Relaxed structures: InAuSb2

One point defect at a time was put into InAuSb2: In vacancy; Sb-on-In antisite. The perfect cell has 36 atoms. Its lattice was held, and the atoms relaxed.

A neutral In vacancy in InAuSb2 (P3m1), 36-atom cell, relaxed in PBEsol (VASP):
{"group": "R3m", "cell": {"a": 12.833, "c": 23.454}, "sites": [["Au", "9b", 0.1586, 0.0793, 0.942], ["Au", "9b", 0.2166, 0.4332, 0.2807], ["Au", "9b", 0.2207, 0.4413, 0.9528], ["In", "3a", 0, 0, 0.1225], ["In", "3a", 0, 0, 0.457], ["In", "18c", 0.0019, 0.3206, 0.7841], ["Sb", "3a", 0, 0, 0.2449], ["Sb", "3a", 0, 0, 0.5812], ["Sb", "3a", 0, 0, 0.8525], ["Sb", "9b", 0.1665, 0.0833, 0.7288], ["Sb", "9b", 0.217, 0.1085, 0.0558], ["Sb", "9b", 0.2201, 0.4402, 0.0672], ["Sb", "18c", 0.0175, 0.3485, 0.5753]]}

A neutral Sb-on-In antisite in InAuSb2 (P3m1), 36-atom cell, relaxed in PBEsol (VASP):
{"group": "R3m", "cell": {"a": 12.833, "c": 23.454}, "sites": [["Au", "9b", 0.2172, 0.1086, 0.2836], ["Au", "9b", 0.2206, 0.4411, 0.6102], ["Au", "9b", 0.2211, 0.4423, 0.2816], ["In", "3a", 0, 0, 0.1155], ["In", "3a", 0, 0, 0.4558], ["In", "18c", 0.0063, 0.3395, 0.7848], ["Sb", "3a", 0, 0, 0.2353], ["Sb", "3a", 0, 0, 0.5756], ["Sb", "3a", 0, 0, 0.7809], ["Sb", "3a", 0, 0, 0.9055], ["Sb", "9b", 0.2191, 0.4381, 0.3954], ["Sb", "9b", 0.2198, 0.1099, 0.3963], ["Sb", "9b", 0.2203, 0.1102, 0.0571], ["Sb", "18c", 0.0047, 0.3379, 0.9049]]}
